Relaxed structures: Ga3Al2PAs4

A uniaxial stress strained Ga3Al2PAs4 along [11-20]. Positive strain is tensile. Indices refer to the conventional cell of the ordered crystal (R3m). The atoms and the rest of the lattice relaxed, so that the only stress is the imposed one.

Ga3Al2PAs4 (R3m), relaxed in HSE06:
{"group": "R3m", "cell": {"a": 3.987, "c": 48.853}, "sites": [["Al", "3a", 0, 0, 0.55], ["Al", "3a", 0, 0, 0.9507], ["As", "3a", 0, 0, 0.001], ["As", "3a", 0, 0, 0.1997], ["As", "3a", 0, 0, 0.6003], ["As", "3a", 0, 0, 0.7989], ["Ga", "3a", 0, 0, 0.1493], ["Ga", "3a", 0, 0, 0.3516], ["Ga", "3a", 0, 0, 0.7485], ["P", "3a", 0, 0, 0.4]]}

Ga3Al2PAs4 (R3m), relaxed in PBEsol0:
{"group": "R3m", "cell": {"a": 3.953, "c": 48.441}, "sites": [["Al", "3a", 0, 0, 0.0492], ["Al", "3a", 0, 0, 0.4502], ["As", "3a", 0, 0, 0.2011], ["As", "3a", 0, 0, 0.3997], ["As", "3a", 0, 0, 0.8006], ["As", "3a", 0, 0, 0.9988], ["Ga", "3a", 0, 0, 0.2515], ["Ga", "3a", 0, 0, 0.6483], ["Ga", "3a", 0, 0, 0.8509], ["P", "3a", 0, 0, 0.5999]]}

Ga3Al2PAs4 (R3m), -0.8% uniaxial strain along [11-20], relaxed in HSE06:
{"group": "Cm", "cell": {"a": 6.923, "b": 3.955, "c": 16.474, "beta": 98.23}, "sites": [["Al", "2a", 0.0497, 0, 0.1477], ["Al", "2a", 0.4504, 0, 0.3501], ["As", "2a", 0.2007, 0, 0.6034], ["As", "2a", 0.2999, 0.5, 0.4012], ["As", "2a", 0.3993, 0, 0.1991], ["As", "2a", 0.4987, 0.5, 0.997], ["Ga", "2a", 0.1488, 0.5, 0.9452], ["Ga", "2a", 0.2517, 0, 0.7543], ["Ga", "2a", 0.351, 0.5, 0.552], ["P", "2a", 0.0997, 0.5, 0.7999]]}

Ga3Al2PAs4 (R3m), -0.8% uniaxial strain along [11-20], relaxed in PBEsol:
{"group": "Cm", "cell": {"a": 6.902, "b": 3.943, "c": 16.421, "beta": 98.24}, "sites": [["Al", "2a", 0.0495, 0.5, 0.6497], ["Al", "2a", 0.4504, 0.5, 0.8526], ["As", "2a", 0.0015, 0, 0.0036], ["As", "2a", 0.1007, 0.5, 0.8009], ["As", "2a", 0.1999, 0, 0.5983], ["As", "2a", 0.2992, 0.5, 0.3963], ["Ga", "2a", 0.1488, 0, 0.4475], ["Ga", "2a", 0.2482, 0.5, 0.2455], ["Ga", "2a", 0.3513, 0, 0.0553], ["P", "2a", 0.4004, 0, 0.2003]]}

Ga3Al2PAs4 (R3m), -0.8% uniaxial strain along [11-20], relaxed in r2SCAN:
{"group": "Cm", "cell": {"a": 6.91, "b": 3.948, "c": 16.439, "beta": 98.23}, "sites": [["Al", "2a", 0.0497, 0, 0.1476], ["Al", "2a", 0.4504, 0, 0.3503], ["As", "2a", 0.2007, 0, 0.6034], ["As", "2a", 0.3, 0.5, 0.4014], ["As", "2a", 0.3994, 0, 0.1992], ["As", "2a", 0.4987, 0.5, 0.9968], ["Ga", "2a", 0.1488, 0.5, 0.945], ["Ga", "2a", 0.2517, 0, 0.7543], ["Ga", "2a", 0.3511, 0.5, 0.5522], ["P", "2a", 0.0996, 0.5, 0.7998]]}

Ga3Al2PAs4 (R3m), -1.6% uniaxial strain along [11-20], relaxed in HSE06:
{"group": "Cm", "cell": {"a": 6.939, "b": 3.924, "c": 16.503, "beta": 98.4}, "sites": [["Al", "2a", 0.0501, 0, 0.1476], ["Al", "2a", 0.4507, 0, 0.35], ["As", "2a", 0.2004, 0, 0.6035], ["As", "2a", 0.2995, 0.5, 0.4013], ["As", "2a", 0.399, 0, 0.1993], ["As", "2a", 0.4984, 0.5, 0.9971], ["Ga", "2a", 0.1493, 0.5, 0.945], ["Ga", "2a", 0.2519, 0, 0.7542], ["Ga", "2a", 0.3514, 0.5, 0.5519], ["P", "2a", 0.0994, 0.5, 0.8]]}

Ga3Al2PAs4 (R3m), -1.6% uniaxial strain along [11-20], relaxed in PBEsol:
{"group": "Cm", "cell": {"a": 6.919, "b": 3.911, "c": 16.45, "beta": 98.42}, "sites": [["Al", "2a", 0.05, 0, 0.1472], ["Al", "2a", 0.4508, 0, 0.3502], ["As", "2a", 0.2004, 0, 0.6038], ["As", "2a", 0.2996, 0.5, 0.4019], ["As", "2a", 0.399, 0, 0.1993], ["As", "2a", 0.4982, 0.5, 0.9965], ["Ga", "2a", 0.1491, 0.5, 0.9445], ["Ga", "2a", 0.2521, 0, 0.7544], ["Ga", "2a", 0.3515, 0.5, 0.5524], ["P", "2a", 0.0993, 0.5, 0.7997]]}

Ga3Al2PAs4 (R3m), -1.6% uniaxial strain along [11-20], relaxed in r2SCAN:
{"group": "Cm", "cell": {"a": 6.926, "b": 3.917, "c": 16.467, "beta": 98.41}, "sites": [["Al", "2a", 0.0493, 0.5, 0.6498], ["Al", "2a", 0.4499, 0.5, 0.8525], ["As", "2a", 0.0016, 0, 0.0031], ["As", "2a", 0.101, 0.5, 0.8007], ["As", "2a", 0.2005, 0, 0.5985], ["As", "2a", 0.2996, 0.5, 0.3964], ["Ga", "2a", 0.1486, 0, 0.4479], ["Ga", "2a", 0.2481, 0.5, 0.2458], ["Ga", "2a", 0.3508, 0, 0.0552], ["P", "2a", 0.4006, 0, 0.2001]]}

Ga3Al2PAs4 (R3m), -2.4% uniaxial strain along [11-20], relaxed in HSE06:
{"group": "Cm", "cell": {"a": 6.955, "b": 3.892, "c": 16.531, "beta": 98.58}, "sites": [["Al", "2a", 0.049, 0.5, 0.6501], ["Al", "2a", 0.4495, 0.5, 0.8525], ["As", "2a", 0.0019, 0, 0.0028], ["As", "2a", 0.1014, 0.5, 0.8006], ["As", "2a", 0.201, 0, 0.5985], ["As", "2a", 0.2999, 0.5, 0.3963], ["Ga", "2a", 0.1482, 0, 0.4482], ["Ga", "2a", 0.2478, 0.5, 0.2459], ["Ga", "2a", 0.3503, 0, 0.0551], ["P", "2a", 0.4009, 0, 0.1999]]}

Ga3Al2PAs4 (R3m), -2.4% uniaxial strain along [11-20], relaxed in PBEsol:
{"group": "Cm", "cell": {"a": 6.936, "b": 3.88, "c": 16.48, "beta": 98.6}, "sites": [["Al", "2a", 0.0505, 0, 0.1471], ["Al", "2a", 0.4511, 0, 0.3501], ["As", "2a", 0.2001, 0, 0.604], ["As", "2a", 0.2991, 0.5, 0.4021], ["As", "2a", 0.3986, 0, 0.1994], ["As", "2a", 0.4979, 0.5, 0.9966], ["Ga", "2a", 0.1495, 0.5, 0.9444], ["Ga", "2a", 0.2524, 0, 0.7543], ["Ga", "2a", 0.3519, 0.5, 0.5523], ["P", "2a", 0.099, 0.5, 0.7998]]}

Ga3Al2PAs4 (R3m), -2.4% uniaxial strain along [11-20], relaxed in r2SCAN:
{"group": "Cm", "cell": {"a": 6.942, "b": 3.885, "c": 16.495, "beta": 98.59}, "sites": [["Al", "2a", 0.0505, 0, 0.1474], ["Al", "2a", 0.451, 0, 0.3501], ["As", "2a", 0.2, 0, 0.6037], ["As", "2a", 0.2991, 0.5, 0.4017], ["As", "2a", 0.3987, 0, 0.1994], ["As", "2a", 0.4981, 0.5, 0.997], ["Ga", "2a", 0.1496, 0.5, 0.9447], ["Ga", "2a", 0.2522, 0, 0.7541], ["Ga", "2a", 0.3517, 0.5, 0.552], ["P", "2a", 0.0991, 0.5, 0.8]]}

Ga3Al2PAs4 (R3m), -2.4% uniaxial strain along [11-20], relaxed in PBEsol0:
{"group": "Cm", "cell": {"a": 6.896, "b": 3.858, "c": 16.395, "beta": 98.59}, "sites": [["Al", "2a", 0.0504, 0, 0.1471], ["Al", "2a", 0.4512, 0, 0.3502], ["As", "2a", 0.2001, 0, 0.6038], ["As", "2a", 0.2992, 0.5, 0.4022], ["As", "2a", 0.3986, 0, 0.1995], ["As", "2a", 0.4979, 0.5, 0.9966], ["Ga", "2a", 0.1496, 0.5, 0.9445], ["Ga", "2a", 0.2523, 0, 0.754], ["Ga", "2a", 0.3519, 0.5, 0.5523], ["P", "2a", 0.0989, 0.5, 0.7998]]}

Ga3Al2PAs4 (R3m), -2.4% uniaxial strain along [11-20], other dimensions held, relaxed in HSE06:
{"group": "Cm", "cell": {"a": 6.906, "b": 3.892, "c": 16.446, "beta": 98.05}, "sites": [["Al", "2a", 0.0488, 0.5, 0.6501], ["Al", "2a", 0.4498, 0.5, 0.8526], ["As", "2a", 0.0023, 0, 0.0028], ["As", "2a", 0.1016, 0.5, 0.8006], ["As", "2a", 0.2007, 0, 0.5985], ["As", "2a", 0.2997, 0.5, 0.3963], ["Ga", "2a", 0.1479, 0, 0.4481], ["Ga", "2a", 0.2476, 0.5, 0.2458], ["Ga", "2a", 0.3507, 0, 0.0551], ["P", "2a", 0.4008, 0, 0.2]]}

Ga3Al2PAs4 (R3m), -2.4% uniaxial strain along [11-20], other dimensions held, relaxed in PBEsol:
{"group": "Cm", "cell": {"a": 6.885, "b": 3.88, "c": 16.391, "beta": 98.05}, "sites": [["Al", "2a", 0.0501, 0, 0.147], ["Al", "2a", 0.4514, 0, 0.3501], ["As", "2a", 0.2005, 0, 0.604], ["As", "2a", 0.2995, 0.5, 0.4021], ["As", "2a", 0.3982, 0, 0.1994], ["As", "2a", 0.4973, 0.5, 0.9966], ["Ga", "2a", 0.149, 0.5, 0.9443], ["Ga", "2a", 0.2526, 0, 0.7543], ["Ga", "2a", 0.3524, 0.5, 0.5523], ["P", "2a", 0.0991, 0.5, 0.7998]]}

Ga3Al2PAs4 (R3m), -2.4% uniaxial strain along [11-20], other dimensions held, relaxed in r2SCAN:
{"group": "Cm", "cell": {"a": 6.894, "b": 3.885, "c": 16.411, "beta": 98.05}, "sites": [["Al", "2a", 0.0502, 0, 0.1473], ["Al", "2a", 0.4513, 0, 0.3501], ["As", "2a", 0.2003, 0, 0.6037], ["As", "2a", 0.2993, 0.5, 0.4018], ["As", "2a", 0.3984, 0, 0.1995], ["As", "2a", 0.4976, 0.5, 0.997], ["Ga", "2a", 0.1492, 0.5, 0.9446], ["Ga", "2a", 0.2524, 0, 0.7541], ["Ga", "2a", 0.3521, 0.5, 0.552], ["P", "2a", 0.0992, 0.5, 0.7999]]}
